Relaxed structures: Ba4Ge2O

In Ba4Ge2O, one Ge atom in 8 (site 1 of 2) was replaced by Al, Sn or Pb. All runs used one cell of 28 atoms, in which the atoms and the lattice relaxed.

Ba4Ge2O (P21/m), relaxed in PBEsol:
{"group": "P2_1/m", "cell": {"a": 7.789, "b": 7.297, "c": 8.403, "beta": 103.86}, "sites": [["Ba", "2e", 0.0542, 0.75, 0.3802], ["Ba", "2e", 0.41, 0.25, 0.5363], ["Ba", "4f", 0.2737, 0.0039, 0.0632], ["Ge", "2e", 0.0086, 0.75, 0.7682], ["Ge", "2e", 0.3396, 0.75, 0.7437], ["O", "2e", 0.3142, 0.75, 0.2588]]}

Ba4Ge2O (P21/m), relaxed in HSE06:
{"group": "P2_1/m", "cell": {"a": 7.937, "b": 7.492, "c": 8.544, "beta": 104.01}, "sites": [["Ba", "2e", 0.0643, 0.75, 0.3868], ["Ba", "2e", 0.4118, 0.25, 0.5376], ["Ba", "4f", 0.2719, 0.5011, 0.0648], ["Ge", "2e", 0.0089, 0.75, 0.7677], ["Ge", "2e", 0.3438, 0.75, 0.7477], ["O", "2e", 0.3163, 0.75, 0.2591]]}

Ba4Ge2O (P21/m), relaxed in HSE12s:
{"group": "P2_1/m", "cell": {"a": 7.927, "b": 7.489, "c": 8.56, "beta": 104.0}, "sites": [["Ba", "2e", 0.0633, 0.75, 0.3855], ["Ba", "2e", 0.4128, 0.25, 0.5388], ["Ba", "4f", 0.2723, 0.501, 0.0659], ["Ge", "2e", 0.0097, 0.75, 0.7673], ["Ge", "2e", 0.3426, 0.75, 0.7473], ["O", "2e", 0.3154, 0.75, 0.2588]]}

Al substituting for Ge (site 1 of 2) in Ba4Ge2O (P21/m), 1 in 8, relaxed in r2SCAN:
28
Lattice="5.9128 0 8.3674 -7.9507 7.4461 -0.024 -7.9507 -7.4461 -0.024" pbc="T T T"
Ba -5.917 -3.733 0.502
Ba -5.917 0.01 0.502
Ba -13.837 0.03 0.564
Ba -5.886 3.693 0.588
Ge -8.508 -5.583 1.911
Ge -8.508 1.86 1.911
O -5.943 -1.862 2.128
Ge -3.25 1.82 2.105
Ge -11.2 1.903 2.081
O -5.957 5.585 2.169
Ba -8.24 -1.862 3.125
Ba -0.302 -1.862 3.177
Ba -4.178 -1.862 3.817
Ba -4.252 5.585 3.886
Ba -5.802 -5.503 4.504
Ba -5.802 1.78 4.504
Ba -1.77 1.788 5.102
Ba -9.721 1.935 5.078
O -4.037 -5.544 6.171
Ge -6.691 -1.862 6.21
Ge 1.163 -1.862 6.226
O -4.037 1.821 6.171
Al -9.323 -1.862 6.367
Ge -1.49 -1.862 6.389
Ba -4.065 -3.709 7.823
Ba -4.065 -0.014 7.823
Ba 3.848 0.008 7.82
Ba -4.102 3.715 7.796

Al substituting for Ge (site 1 of 2) in Ba4Ge2O (P21/m), 1 in 8, relaxed in PBEsol:
28
Lattice="5.8289 0 8.2289 -7.8288 7.3037 -0.03 -7.8288 -7.3037 -0.03" pbc="T T T"
Ba -5.818 -3.685 0.484
Ba -5.818 0.033 0.484
Ba -13.607 0.055 0.519
Ba -5.778 3.597 0.549
Ge -8.377 -5.49 1.865
Ge -8.377 1.838 1.865
O -5.862 -1.826 2.087
Ge -3.192 1.781 2.087
Ge -11.021 1.871 2.057
O -5.872 5.478 2.105
Ba -8.138 -1.826 3.032
Ba -0.316 -1.826 3.087
Ba -4.095 -1.826 3.739
Ba -4.171 5.478 3.795
Ba -5.725 -5.393 4.437
Ba -5.725 1.741 4.437
Ba -9.541 1.901 5.024
Ba -1.712 1.751 5.054
O -3.958 -5.441 6.071
Ge -6.582 -1.826 6.08
Ge 1.143 -1.826 6.105
O -3.958 1.789 6.071
Al -9.18 -1.826 6.246
Ge -1.463 -1.826 6.281
Ba -4.003 -3.618 7.704
Ba -4.003 -0.034 7.704
Ba 3.774 -0.014 7.697
Ba -4.055 3.666 7.667

Al substituting for Ge (site 1 of 2) in Ba4Ge2O (P21/m), 1 in 8, relaxed in HSE06:
28
Lattice="5.9402 0 8.3768 -7.9792 7.502 -0.0299 -7.9792 -7.502 -0.0299" pbc="T T T"
Ba -5.943 -3.745 0.501
Ba -5.943 -0.006 0.501
Ba -13.892 0.015 0.569
Ba -5.913 3.736 0.599
Ge -8.542 -5.618 1.9
Ge -8.542 1.867 1.9
O -5.961 -1.876 2.121
Ge -3.275 1.834 2.084
Ge -11.254 1.917 2.054
O -5.97 5.627 2.171
Ba -8.23 -1.876 3.143
Ba -0.271 -1.876 3.195
Ba -4.194 -1.876 3.784
Ba -4.262 5.627 3.864
Ba -5.82 -5.562 4.529
Ba -5.82 1.811 4.529
Ba -1.81 1.804 5.08
Ba -9.789 1.947 5.05
O -4.053 -5.588 6.172
Ge -6.706 -1.876 6.228
Ge 1.188 -1.876 6.241
O -4.053 1.837 6.172
Al -9.35 -1.876 6.383
Ge -1.482 -1.876 6.391
Ba -4.067 -3.751 7.814
Ba -4.067 0 7.814
Ba 3.882 0.023 7.825
Ba -4.097 3.728 7.795

Al substituting for Ge (site 1 of 2) in Ba4Ge2O (P21/m), 1 in 8, relaxed in HSE12s:
28
Lattice="5.9325 0 8.3909 -7.9719 7.4995 -0.0278 -7.9719 -7.4995 -0.0278" pbc="T T T"
Ba -5.938 -3.745 0.513
Ba -5.938 -0.005 0.513
Ba -13.878 0.017 0.58
Ba -5.906 3.733 0.608
Ge -8.542 -5.621 1.91
Ge -8.542 1.871 1.91
O -5.962 -1.875 2.124
Ge -3.266 1.829 2.094
Ge -11.238 1.921 2.066
O -5.972 5.625 2.17
Ba -8.225 -1.875 3.142
Ba -0.275 -1.875 3.189
Ba -4.195 -1.875 3.781
Ba -4.265 5.625 3.858
Ba -5.81 -5.559 4.551
Ba -5.81 1.81 4.551
Ba -1.805 1.799 5.102
Ba -9.777 1.951 5.074
O -4.043 -5.587 6.189
Ge -6.706 -1.875 6.239
Ge 1.176 -1.875 6.247
O -4.043 1.837 6.189
Al -9.337 -1.875 6.391
Ge -1.476 -1.875 6.399
Ba -4.065 -3.75 7.823
Ba -4.065 0 7.823
Ba 3.873 0.022 7.829
Ba -4.099 3.728 7.801

Sn substituting for Ge (site 1 of 2) in Ba4Ge2O (P21/m), 1 in 8, relaxed in r2SCAN:
28
Lattice="5.9198 0 8.3296 -7.9801 7.478 -0.0094 -7.9801 -7.478 -0.0094" pbc="T T T"
Ba -5.942 -3.748 0.497
Ba -5.942 0.009 0.497
Ba -13.884 0.024 0.569
Ba -5.904 3.715 0.578
Ge -8.526 -5.597 1.927
Ge -8.526 1.858 1.927
O -5.953 -1.87 2.113
Ge -11.241 1.853 2.105
Ge -3.26 1.886 2.114
O -5.998 5.609 2.15
Ba -8.245 -1.87 3.119
Ba -0.299 -1.87 3.206
Ba -4.201 -1.87 3.812
Ba -4.275 5.609 3.875
Ba -5.815 -5.541 4.476
Ba -5.815 1.802 4.476
Ba -1.786 1.847 5.105
Ba -9.766 1.892 5.095
O -4.07 -5.588 6.17
Ge -6.662 -1.87 6.194
Ge 1.171 -1.87 6.21
O -4.07 1.849 6.17
Ge -1.517 -1.87 6.387
Sn -1.523 5.609 6.356
Ba -4.083 -3.722 7.793
Ba -4.083 -0.017 7.793
Ba 3.814 0.035 7.822
Ba -4.166 3.704 7.813

Sn substituting for Ge (site 1 of 2) in Ba4Ge2O (P21/m), 1 in 8, relaxed in PBEsol:
28
Lattice="5.8403 0 8.2108 -7.8552 7.3363 -0.022 -7.8552 -7.3363 -0.022" pbc="T T T"
Ba -5.841 -3.699 0.48
Ba -13.653 0.045 0.529
Ba -5.841 0.031 0.48
Ba -5.798 3.623 0.551
Ge -8.393 -5.498 1.875
Ge -8.393 1.83 1.875
O -5.868 -1.834 2.073
Ge -11.046 1.823 2.071
Ge -3.191 1.845 2.093
O -5.911 5.502 2.102
Ba -8.145 -1.834 3.03
Ba -0.32 -1.834 3.117
Ba -4.116 -1.834 3.734
Ba -4.192 5.502 3.795
Ba -5.727 -5.431 4.409
Ba -5.727 1.763 4.409
Ba -9.573 1.861 5.037
Ba -1.718 1.807 5.059
O -3.984 -5.483 6.07
Ge -6.554 -1.834 6.078
Ge 1.146 -1.834 6.1
O -3.984 1.815 6.07
Ge -1.481 -1.834 6.294
Sn -1.49 5.502 6.266
Ba -4.013 -3.632 7.673
Ba -4.013 -0.036 7.673
Ba 3.751 0.011 7.708
Ba -4.104 3.657 7.686

Sn substituting for Ge (site 1 of 2) in Ba4Ge2O (P21/m), 1 in 8, relaxed in HSE06:
28
Lattice="5.9402 0 8.3365 -8.0061 7.5293 -0.0106 -8.0061 -7.5293 -0.0106" pbc="T T T"
Ba -5.965 -3.758 0.506
Ba -5.965 -0.007 0.506
Ba -13.937 0.008 0.576
Ba -5.931 3.757 0.586
Ge -8.56 -5.63 1.923
Ge -8.56 1.866 1.923
O -5.969 -1.882 2.116
Ge -11.293 1.861 2.086
Ge -3.286 1.903 2.096
O -6.012 5.647 2.155
Ba -8.238 -1.882 3.141
Ba -0.266 -1.882 3.232
Ba -4.219 -1.882 3.795
Ba -4.283 5.647 3.856
Ba -5.834 -5.59 4.503
Ba -5.834 1.825 4.503
Ba -9.832 1.894 5.076
Ba -1.826 1.87 5.086
O -4.085 -5.629 6.172
Ge -6.676 -1.882 6.213
Ge 1.194 -1.882 6.232
O -4.085 1.864 6.172
Ge -1.512 -1.882 6.396
Sn -1.525 5.647 6.363
Ba -4.089 -3.763 7.785
Ba -4.089 -0.002 7.785
Ba 3.84 0.051 7.823
Ba -4.166 3.714 7.812

Sn substituting for Ge (site 1 of 2) in Ba4Ge2O (P21/m), 1 in 8, relaxed in HSE12s:
28
Lattice="5.9312 0 8.3511 -7.9971 7.5266 -0.0083 -7.9971 -7.5266 -0.0083" pbc="T T T"
Ba -5.959 -3.757 0.519
Ba -5.959 -0.006 0.519
Ba -13.922 0.008 0.589
Ba -5.925 3.755 0.597
Ge -8.559 -5.629 1.933
Ge -8.559 1.866 1.933
O -5.971 -1.882 2.12
Ge -11.271 1.863 2.096
Ge -3.274 1.9 2.104
O -6.012 5.645 2.158
Ba -8.235 -1.882 3.142
Ba -0.271 -1.882 3.227
Ba -4.22 -1.882 3.792
Ba -4.285 5.645 3.855
Ba -5.824 -5.585 4.523
Ba -5.824 1.822 4.523
Ba -9.818 1.897 5.099
Ba -1.82 1.867 5.107
O -4.076 -5.625 6.187
Ge -6.675 -1.882 6.225
Ge 1.182 -1.882 6.241
O -4.076 1.862 6.187
Ge -1.505 -1.882 6.405
Sn -1.519 5.645 6.373
Ba -4.086 -3.761 7.793
Ba -4.086 -0.002 7.793
Ba 3.833 0.051 7.826
Ba -4.164 3.713 7.818

Pb substituting for Ge (site 1 of 2) in Ba4Ge2O (P21/m), 1 in 8, relaxed in r2SCAN:
28
Lattice="5.9444 0 8.3368 -8.0032 7.4935 -0.0167 -8.0032 -7.4935 -0.0167" pbc="T T T"
Ba -5.965 -3.753 0.49
Ba -5.965 0.006 0.49
Ba -13.916 0.026 0.552
Ba -5.913 3.721 0.569
Ge -8.55 -5.609 1.919
Ge -8.55 1.862 1.919
O -5.967 -1.873 2.107
Ge -11.276 1.863 2.096
Ge -3.273 1.884 2.112
O -6.008 5.62 2.132
Ba -8.249 -1.873 3.129
Ba -0.288 -1.873 3.196
Ba -4.194 -1.873 3.79
Ba -4.299 5.62 3.861
Ba -5.827 -5.526 4.484
Ba -5.827 1.779 4.484
Ba -1.798 1.826 5.098
Ba -9.801 1.92 5.082
O -4.079 -5.589 6.172
Ge -6.627 -1.873 6.192
Ge 1.175 -1.873 6.209
O -4.079 1.842 6.172
Ge -1.511 -1.873 6.382
Pb -1.561 5.62 6.365
Ba -4.079 -3.727 7.8
Ba -4.079 -0.02 7.8
Ba 3.818 0.049 7.831
Ba -4.186 3.698 7.814

Pb substituting for Ge (site 1 of 2) in Ba4Ge2O (P21/m), 1 in 8, relaxed in PBEsol:
28
Lattice="5.8666 0 8.2157 -7.8781 7.3551 -0.0309 -7.8781 -7.3551 -0.0309" pbc="T T T"
Ba -5.863 -3.707 0.467
Ba -13.684 0.049 0.515
Ba -5.863 0.029 0.467
Ba -5.806 3.629 0.546
Ge -8.417 -5.507 1.862
Ge -8.417 1.83 1.862
O -5.875 -1.839 2.061
Ge -11.081 1.816 2.057
Ge -3.203 1.861 2.088
O -5.92 5.516 2.087
Ba -8.145 -1.839 3.031
Ba -0.305 -1.839 3.112
Ba -4.112 -1.839 3.713
Ba -4.206 5.516 3.778
Ba -5.741 -5.431 4.412
Ba -5.741 1.754 4.412
Ba -1.731 1.792 5.048
Ba -9.609 1.885 5.017
O -3.993 -5.488 6.067
Ge -6.523 -1.839 6.075
Ge 1.158 -1.839 6.098
O -3.993 1.811 6.067
Ge -1.473 -1.839 6.288
Pb -1.523 5.516 6.273
Ba -4.008 -3.636 7.671
Ba -4.008 -0.042 7.671
Ba 3.753 0.027 7.72
Ba -4.125 3.651 7.689

Pb substituting for Ge (site 1 of 2) in Ba4Ge2O (P21/m), 1 in 8, relaxed in HSE06:
28
Lattice="5.9554 0 8.3384 -8.0241 7.5472 -0.0123 -8.0241 -7.5472 -0.0123" pbc="T T T"
Ba -5.984 -3.762 0.504
Ba -5.984 -0.011 0.504
Ba -13.959 0.01 0.572
Ba -5.935 3.764 0.585
Ge -8.578 -5.647 1.923
Ge -8.578 1.873 1.923
O -5.981 -1.887 2.114
Ge -11.321 1.883 2.085
Ge -3.297 1.891 2.097
O -6.02 5.66 2.143
Ba -8.239 -1.887 3.156
Ba -0.262 -1.887 3.219
Ba -4.21 -1.887 3.781
Ba -4.314 5.66 3.858
Ba -5.842 -5.569 4.503
Ba -5.842 1.795 4.503
Ba -1.836 1.843 5.082
Ba -9.86 1.931 5.07
O -4.095 -5.628 6.174
Ge -6.643 -1.887 6.215
Ge 1.189 -1.887 6.227
O -4.095 1.854 6.174
Ge -1.516 -1.887 6.388
Pb -1.563 5.66 6.371
Ba -4.089 -3.77 7.796
Ba -4.089 -0.004 7.796
Ba 3.835 0.066 7.822
Ba -4.189 3.708 7.81

Pb substituting for Ge (site 1 of 2) in Ba4Ge2O (P21/m), 1 in 8, relaxed in HSE12s:
28
Lattice="5.948 0 8.3504 -8.0163 7.5464 -0.0107 -8.0163 -7.5464 -0.0107" pbc="T T T"
Ba -5.977 -3.762 0.514
Ba -5.977 -0.011 0.514
Ba -13.946 0.009 0.584
Ba -5.929 3.764 0.594
Ge -8.577 -5.645 1.931
Ge -8.577 1.872 1.931
O -5.979 -1.887 2.116
Ge -11.301 1.879 2.093
Ge -3.284 1.894 2.104
O -6.019 5.66 2.145
Ba -8.233 -1.887 3.154
Ba -0.265 -1.887 3.214
Ba -4.211 -1.887 3.779
Ba -4.314 5.66 3.855
Ba -5.833 -5.57 4.519
Ba -5.833 1.796 4.519
Ba -1.833 1.842 5.102
Ba -9.849 1.931 5.091
O -4.088 -5.626 6.187
Ge -6.644 -1.887 6.225
Ge 1.178 -1.887 6.233
O -4.088 1.853 6.187
Ge -1.509 -1.887 6.395
Pb -1.558 5.66 6.378
Ba -4.087 -3.769 7.8
Ba -4.087 -0.004 7.8
Ba 3.827 0.067 7.825
Ba -4.189 3.706 7.814
